Relaxed structures: W4Mo3CrC8

One point defect at a time was put into W4Mo3CrC8: Mo vacancy (site 2 of 3); Mo vacancy (site 3 of 3). The perfect cell has 32 atoms. Its lattice was held, and the atoms relaxed.

W4Mo3CrC8 (Amm2), relaxed in r2SCAN:
{"group": "Amm2", "cell": {"a": 2.808, "b": 5.784, "c": 19.987}, "sites": [["C", "2b", 0.5, 0, 0.1247], ["C", "2b", 0.5, 0, 0.3761], ["C", "2b", 0.5, 0, 0.6216], ["C", "2b", 0.5, 0, 0.8765], ["C", "4e", 0.5, 0.2406, 0.5018], ["C", "4e", 0.5, 0.2495, 0.7488], ["Cr", "2a", 0, 0, 0.5414], ["Mo", "2a", 0, 0, 0.0415], ["Mo", "2a", 0, 0, 0.2911], ["Mo", "2a", 0, 0, 0.7917], ["W", "4d", 0, 0.2477, 0.665], ["W", "4d", 0, 0.2479, 0.4185]]}

W4Mo3CrC8 (Amm2), relaxed in PBEsol:
{"group": "Amm2", "cell": {"a": 2.798, "b": 5.751, "c": 19.878}, "sites": [["C", "2a", 0, 0, 0.1246], ["C", "2a", 0, 0, 0.3759], ["C", "2a", 0, 0, 0.6212], ["C", "2a", 0, 0, 0.8763], ["C", "4d", 0, 0.2401, 0.5021], ["C", "4d", 0, 0.2495, 0.749], ["Cr", "2b", 0.5, 0, 0.5415], ["Mo", "2b", 0.5, 0, 0.0416], ["Mo", "2b", 0.5, 0, 0.2912], ["Mo", "2b", 0.5, 0, 0.7918], ["W", "4e", 0.5, 0.2477, 0.665], ["W", "4e", 0.5, 0.2479, 0.4185]]}

A neutral Mo vacancy (site 2 of 3) in W4Mo3CrC8 (Amm2), 32-atom cell, relaxed in r2SCAN:
{"group": "Imm2", "cell": {"a": 5.616, "b": 5.784, "c": 19.987}, "sites": [["C", "4c", 0.2391, 0.5, 0.3686], ["C", "4c", 0.2408, 0.5, 0.8743], ["C", "4c", 0.2453, 0, 0.1284], ["C", "4c", 0.2483, 0.5, 0.1252], ["C", "8e", 0.2394, 0.2398, 0.5027], ["C", "8e", 0.2483, 0.2605, 0.7484], ["Cr", "2a", 0, 0, 0.2085], ["Cr", "2b", 0, 0.5, 0.7097], ["Mo", "2a", 0, 0, 0.4594], ["Mo", "2a", 0, 0, 0.7086], ["Mo", "2b", 0, 0.5, 0.2075], ["Mo", "2b", 0, 0.5, 0.4579], ["Mo", "2b", 0, 0.5, 0.9623], ["W", "4d", 0, 0.2462, 0.0834], ["W", "4d", 0, 0.2468, 0.8325], ["W", "4d", 0, 0.2504, 0.3306], ["W", "4d", 0, 0.2552, 0.5854]]}

A neutral Mo vacancy (site 2 of 3) in W4Mo3CrC8 (Amm2), 32-atom cell, relaxed in PBEsol:
{"group": "Imm2", "cell": {"a": 5.595, "b": 5.751, "c": 19.878}, "sites": [["C", "4c", 0.2396, 0, 0.3691], ["C", "4c", 0.2418, 0, 0.8744], ["C", "4c", 0.2457, 0.5, 0.1289], ["C", "4c", 0.2484, 0, 0.1253], ["C", "8e", 0.2402, 0.2596, 0.5024], ["C", "8e", 0.2485, 0.2393, 0.7482], ["Cr", "2a", 0, 0, 0.7097], ["Cr", "2b", 0, 0.5, 0.2084], ["Mo", "2a", 0, 0, 0.2075], ["Mo", "2a", 0, 0, 0.458], ["Mo", "2a", 0, 0, 0.9617], ["Mo", "2b", 0, 0.5, 0.4592], ["Mo", "2b", 0, 0.5, 0.7086], ["W", "4d", 0, 0.245, 0.5853], ["W", "4d", 0, 0.25, 0.3308], ["W", "4d", 0, 0.253, 0.8327], ["W", "4d", 0, 0.2539, 0.0833]]}

A neutral Mo vacancy (site 3 of 3) in W4Mo3CrC8 (Amm2), 32-atom cell, relaxed in r2SCAN:
{"group": "Imm2", "cell": {"a": 5.616, "b": 5.784, "c": 19.987}, "sites": [["C", "4c", 0.2393, 0, 0.1221], ["C", "4c", 0.2409, 0, 0.6286], ["C", "4c", 0.2453, 0.5, 0.8729], ["C", "4c", 0.2467, 0, 0.8736], ["C", "8e", 0.2379, 0.2737, 0.2491], ["C", "8e", 0.2485, 0.2486, 0.5017], ["Cr", "2a", 0, 0, 0.7115], ["Cr", "2b", 0, 0.5, 0.2094], ["Mo", "2a", 0, 0, 0.2087], ["Mo", "2a", 0, 0, 0.4592], ["Mo", "2a", 0, 0, 0.958], ["Mo", "2b", 0, 0.5, 0.4591], ["Mo", "2b", 0, 0.5, 0.958], ["W", "4d", 0, 0.2481, 0.8283], ["W", "4d", 0, 0.2495, 0.0845], ["W", "4d", 0, 0.2502, 0.332], ["W", "4d", 0, 0.2536, 0.587]]}

A neutral Mo vacancy (site 3 of 3) in W4Mo3CrC8 (Amm2), 32-atom cell, relaxed in PBEsol:
{"group": "Imm2", "cell": {"a": 5.595, "b": 5.751, "c": 19.878}, "sites": [["C", "4c", 0.24, 0, 0.1226], ["C", "4c", 0.242, 0, 0.6288], ["C", "4c", 0.2457, 0.5, 0.8732], ["C", "4c", 0.2468, 0, 0.8737], ["C", "8e", 0.2388, 0.2738, 0.2488], ["C", "8e", 0.2486, 0.2489, 0.5016], ["Cr", "2a", 0, 0, 0.711], ["Cr", "2b", 0, 0.5, 0.2091], ["Mo", "2a", 0, 0, 0.2087], ["Mo", "2a", 0, 0, 0.4592], ["Mo", "2a", 0, 0, 0.9579], ["Mo", "2b", 0, 0.5, 0.459], ["Mo", "2b", 0, 0.5, 0.958], ["W", "4d", 0, 0.2485, 0.8283], ["W", "4d", 0, 0.2499, 0.0847], ["W", "4d", 0, 0.2502, 0.3319], ["W", "4d", 0, 0.2535, 0.5873]]}
